Relaxed structures: In2O3

Films of In2O3 with (0001) faces were cut to different thicknesses. Each has the bulk's composition, and bare surfaces. The in-plane lattice was held at the bulk's, and all atoms relaxed.

The (0001) surface of In2O3 (R-3c), 12.1 Å film, relaxed in PBEsol:
25
Lattice="5.5125 0 0 -2.7562 4.774 0 0 0 24.4125" pbc="T T F"
In 0 3.183 7.249
O 3.655 0.183 7.315
O 1.088 1.517 7.315
O 3.527 3.073 7.315
In 0 0 8.25
In 2.756 1.591 8.714
O -0.833 1.451 9.75
O 1.916 3.328 9.75
O -1.084 4.77 9.75
In 0 3.183 10.676
In 0 0 11.316
O 0.822 1.758 12.206
O -1.644 3.183 12.206
O 0.822 4.607 12.206
In 2.756 1.591 13.097
In 0 3.183 13.736
O 1.924 0.141 14.663
O 4.429 1.596 14.663
O 1.916 3.038 14.663
In 0 0 15.699
In 2.756 1.591 16.163
O 3.844 0.074 17.098
O 0.898 1.408 17.098
O 3.527 3.292 17.098
In 0 3.183 17.164

The (0001) surface of In2O3 (R-3c), 14.5 Å film, relaxed in PBEsol:
30
Lattice="5.5125 0 0 -2.7562 4.774 0 0 0 26.8352" pbc="T T F"
O 3.655 0.183 7.318
O 1.087 1.517 7.318
O 3.526 3.074 7.318
In 0 3.183 7.26
In 0 0 8.254
In 2.756 1.591 8.714
O -0.835 1.454 9.754
O 1.915 3.324 9.754
O -1.08 4.77 9.754
In 0 3.183 10.695
In 0 0 11.31
O 0.802 1.758 12.217
O -1.635 3.201 12.217
O 0.833 4.589 12.217
In 2.756 1.591 13.037
In 0 3.183 13.798
O 1.923 0.185 14.618
O 4.391 1.573 14.618
O 1.954 3.016 14.618
In 0 0 15.525
In 2.756 1.591 16.14
O 3.836 0.004 17.081
O 0.841 1.45 17.081
O 3.591 3.32 17.081
In 0 3.183 18.121
In 0 0 18.582
O -0.77 1.7 19.517
O 1.669 3.257 19.517
O -0.899 4.591 19.517
In 2.756 1.591 19.575
